Relaxed structures: TlInS2

Shear strain was applied to TlInS2 between [001] and [100]. The strain is the decrease of the right angle between them, in hundredths of a radian. Only the atoms relaxed in the strained cells.

TlInS2 (I4/mcm), +1.5% shear strain between [001] and [100], relaxed in r2SCAN (our DFT code):
{"group": "C2/c", "cell": {"a": 10.283, "b": 7.902, "c": 6.699, "beta": 129.79}, "sites": [["In", "4e", 0, 0.4975, 0.75], ["S", "8f", 0.1659, 0.3341, 0.165], ["Tl", "4e", 0, 0.0035, 0.25]]}

TlInS2 (I4/mcm), +1.5% shear strain between [001] and [100], relaxed in PBEsol (our DFT code):
{"group": "C2/c", "cell": {"a": 10.11, "b": 7.733, "c": 6.629, "beta": 130.11}, "sites": [["In", "4e", 0, 0.4978, 0.75], ["S", "8f", 0.1703, 0.3297, 0.1691], ["Tl", "4e", 0, 0.0027, 0.25]]}

TlInS2 (I4/mcm), +3% shear strain between [001] and [100], relaxed in r2SCAN (our DFT code):
{"group": "C2/c", "cell": {"a": 10.206, "b": 7.902, "c": 6.7, "beta": 129.29}, "sites": [["In", "4e", 0, 0.4941, 0.75], ["S", "8f", 0.1661, 0.3343, 0.1649], ["Tl", "4e", 0, 0.0103, 0.25]]}

TlInS2 (I4/mcm), +3% shear strain between [001] and [100], relaxed in PBEsol (our DFT code):
{"group": "C2/c", "cell": {"a": 10.035, "b": 7.733, "c": 6.63, "beta": 129.61}, "sites": [["In", "4e", 0, 0.4956, 0.75], ["S", "8f", 0.1703, 0.3297, 0.1679], ["Tl", "4e", 0, 0.005, 0.25]]}

TlInS2 (I4/mcm), +4.5% shear strain between [001] and [100], relaxed in r2SCAN (our DFT code):
{"group": "C2/c", "cell": {"a": 10.129, "b": 7.902, "c": 6.701, "beta": 128.79}, "sites": [["In", "4e", 0, 0.4918, 0.75], ["S", "8f", 0.1662, 0.3345, 0.1638], ["Tl", "4e", 0, 0.0134, 0.25]]}

TlInS2 (I4/mcm), +4.5% shear strain between [001] and [100], relaxed in PBEsol (our DFT code):
{"group": "C2/c", "cell": {"a": 9.959, "b": 7.733, "c": 6.631, "beta": 129.12}, "sites": [["In", "4e", 0, 0.4934, 0.75], ["S", "8f", 0.1703, 0.3298, 0.1666], ["Tl", "4e", 0, 0.0078, 0.25]]}

TlInS2 (I4/mcm), +4.5% shear strain between [001] and [100], relaxed in LDA (SIESTA):
{"group": "C2/c", "cell": {"a": 9.851, "b": 7.62, "c": 6.593, "beta": 129.38}, "sites": [["In", "4e", 0, 0.4931, 0.75], ["S", "8f", 0.1739, 0.3261, 0.1705], ["Tl", "4e", 0, 0.0065, 0.25]]}
